Tetragonal Cd2PbSiP4 from first principles

Cd2PbSiP4 was derived from Cd2SnSiAs4 (I-42m) by replacing Sn by Pb, then replacing As by P.

r2SCAN: meta-GGA DFT (VASP), gave the structure
HSE06: hybrid DFT (VASP), at the r2SCAN geometry
PBEsol: plane-wave DFT (VASP), relaxed for itself
PET-OMat-S: machine-learned potential, relaxed for itself

Computing times, on virtual CPUs of a shared Intel Xeon server
Method | k-points | One run
r2SCAN (VASP) | 9×9×9 | not given
r2SCAN (GPAW) | 9×9×9 | 6.2 min on 8 CPUs
PBEsol (VASP) | 9×9×9 | not given
HSE06 (VASP) | 5×5×5 | not given
PET-OMat-S | n/a | under 1 s on 1 CPU
One run is the wall time to compute the 8-atom cell from scratch, at fixed geometry with those k-points, plus any analysis of its bands, orbitals and charges, which differs between methods.

Spin-orbit coupling is left out of the properties listed below, though the crystal holds Pb. The formation energy's elemental references include orthorhombic P.

Property | Method and value
Band gap (eV) | r2SCAN gives 0.00, HSE06 gives 0.25, PBEsol gives 0.00
Formation energy (eV/atom) | r2SCAN gives −0.099, PBEsol gives −0.010, PET-OMat-S gives −0.045
Volume per atom (Å³) | r2SCAN gives 23.99, PBEsol gives 23.62, PET-OMat-S gives 24.68
Bulk modulus (GPa) | PET-OMat-S gives 58

It has no band gap in r2SCAN.

At 0 K, PET-OMat-S finds no imaginary vibration in a supercell of 64 atoms.

data_Cd2PbSiP4
_symmetry_space_group_name_H-M 'I-42m'
_symmetry_Int_Tables_number 121
_cell_length_a 5.702
_cell_length_b 5.702
_cell_length_c 11.803
_cell_angle_alpha 90
_cell_angle_beta 90
_cell_angle_gamma 90
loop_
_atom_site_label
_atom_site_fract_x
_atom_site_fract_y
_atom_site_fract_z
Si1 0 0 0.5
P1 0.2809 0.2809 0.1193
Cd1 0 0.5 0.25
Pb1 0 0 0

Cd has 4 P at 2.55 Å; Si has 4 P at 2.26 Å.